Cubic ScRu2Bi from first principles

The starting structure is a calculated one from the Alexandria database (agm002184780).

Method
Our DFT code relaxed the cell in r2SCAN, with our DFT code's soft PAW datasets, plane waves to 500 eV, Gaussian smearing of 0.1 eV. That geometry also served for the hybrid HSE06 (our DFT code) and the hybrid HSE12s+SOC (our DFT code). A copy was also relaxed with PBEsol (our DFT code).

Computing times, on virtual CPUs of a shared AMD EPYC server
Method | k-points | One run
r2SCAN (our DFT code) | 11×11×11 | 20 s on 1 CPU
r2SCAN (VASP) | 11×11×11 | not given
PBEsol (our DFT code) | 11×11×11 | 16 s on 1 CPU
mBEEF (VASP) | 11×11×11 | not given
r2SCAN (our DFT code, second run) | 11×11×11 | 28 s on 1 CPU
HSE06 (our DFT code) | 10×10×10 | 24 s on 8 CPUs
HSE12s+SOC (our DFT code) | 10×10×10 | 95 s on 16 CPUs
PBEsol+DMFT (w2dynamics) | 8×8×8 | not given
One run is the wall time to compute the 4-atom cell from scratch, at fixed geometry with those k-points, plus any analysis of its bands, orbitals and charges, which differs between methods. DMFT's k-points and times are for primitive cells, which can have fewer atoms, and one run covers its bands and all the iterations of its loop.

The Fermi velocity is from interpolated bands, which at times puts it 10 to 20% too low. HSE06 tends to make a metal's bands too wide and its moments too large, so a GGA is often nearer to measurement. HSE12s+SOC tends to make a metal's bands too wide and its moments too large, so a GGA is often nearer to measurement. HSE12s is a refit of the screened hybrid HSE06, with more exact exchange of half the range. The density of states is a broadened average over interpolated bands, and can be 20% or more from the value at the Fermi level itself.

Structure
The crystal is cubic, Fm-3m (No. 225), with a = 6.466 Å. Its sites are Sc 4a (0, 0, 0); Ru 8c (1/4, 1/4, 1/4); Bi 4b (0, 0, 1/2).

Properties
Formation energy (eV/atom): r2SCAN gives −0.332, PBEsol gives −0.288
Volume per atom (Å³): r2SCAN gives 16.89, PBEsol gives 16.59
Bulk modulus (GPa): PBEsol gives 177
Density of states at E_F (states/eV per atom): r2SCAN gives 0.16, HSE06 gives 0.04, PBEsol gives 0.16, HSE12s+SOC gives 0.04
Shear modulus (GPa): PBEsol gives 92
Debye temperature from elasticity (K): PBEsol gives 370
Highest phonon at Γ (cm⁻¹): PBEsol gives 237
Mean Fermi velocity (10⁵ m/s): r2SCAN gives 2.5, PBEsol gives 2.6

It has no band gap in r2SCAN, and the states at the Fermi level are mainly Ru d. It has none in HSE06 or HSE12s+SOC either. With 14×14×14 k-points in place of 11×11×11, r2SCAN gives a mean Fermi velocity of 2.2 × 10⁵ m/s. Dynamical mean-field theory (PBEsol+DMFT in w2dynamics; U = 4.7 eV and J = 0.62 eV on Ru d) describes the paramagnet at 600 K. Such results depend on U and J. The paramagnet is a Fermi liquid. It has a mass enhancement of 1.1 and no large unscreened d moment.

Stability
At 0 K, PBEsol finds no imaginary vibration at the zone centre.